Computed properties of NaCuCd4In2S8 (Amm2)

NaCuCd4In2S8 was derived from AgCd2InS4 (I-42m) by replacing Ag by Na, then replacing 50% of the Na by Cu in an ordered pattern.

Method
PBEsol: plane-wave DFT (VASP), gave the structure
HSE06: hybrid DFT (VASP), at the PBEsol geometry
SevenNet-l3i5: machine-learned potential, relaxed for itself

Computing times, on virtual CPUs of a shared Intel Xeon server
Method | k-points | One run
PBEsol (VASP) | 4×4×3 | 4 min on 2 CPUs
r2SCAN (VASP) | 4×4×3 | 3.2 min on 8 CPUs
mBEEF (VASP) | 4×4×3 | 7.1 min on 4 CPUs
HSE06 (VASP) | 2×2×2 | 2.2 min on 16 CPUs
SevenNet-l3i5 | n/a | 1 s on 1 CPU
One run is the wall time to compute the 16-atom cell from scratch, at fixed geometry with those k-points, plus any analysis of its bands, orbitals and charges, which differs between methods.

The formation energy's elemental references include the S8 molecule. Optical values are for the mean permittivity over polarisations, from direct transitions, broadened by 0.1 eV or more, and lack excitons, local fields and phonons. They have a k-mesh of their own (6×6×4), which can leave them a few per cent off. For HSE06 they come from the transitions of PBEsol, all moved by the difference between the direct gaps, which can jump by a few tenths of an eV where that gap changes its k-point or its bands. The onset of absorption is not the band gap. In tests on known crystals, it was typically 23% too low in PBEsol and 8% too low in r2SCAN, but 9% too high with the hybrid HSE06.

Properties
Method | Band gap (eV) | Formation energy (eV/atom) | Volume per atom (Å³) | Onset of strong absorption (10 per μm), in eV
PBEsol | 0.46 | −0.628 | 24.05 | 1.93
HSE06 | 1.73 | n/a | n/a | 2.87
SevenNet-l3i5 | n/a | −0.647 | 25.25 | n/a

In PBEsol the gap is direct in this ordered cell; the valence edge is mainly Cu d and S p; the conduction edge is mainly S s and Cd s. The hybrid LC-ωPBE in the program VASP has no result, as it failed a test of convergence.

Stability
At 0 K, SevenNet-l3i5 finds no imaginary vibration at the zone centre. Its PBEsol energy of mixing from NaCd2InS4 and CuCd2InS4 in the Fmm2 structure is +15 meV/atom.

Structure
data_NaCuCd4In2S8
_symmetry_space_group_name_H-M 'Amm2'
_symmetry_Int_Tables_number 38
_cell_length_a 8.218
_cell_length_b 8.187
_cell_length_c 11.44
_cell_angle_alpha 90
_cell_angle_beta 90
_cell_angle_gamma 90
loop_
_atom_site_label
_atom_site_fract_x
_atom_site_fract_y
_atom_site_fract_z
S1 0.2373 0 0.6289
S2 0.237 0 0.1129
S3 0 0.261 0.389
S4 0.5 0.2593 0.3679
Cu1 0 0 0.001
Na1 0.5 0 0.5018
Cd1 0.2403 0.2455 0.2503
In1 0 0 0.5014
In2 0.5 0 0.9973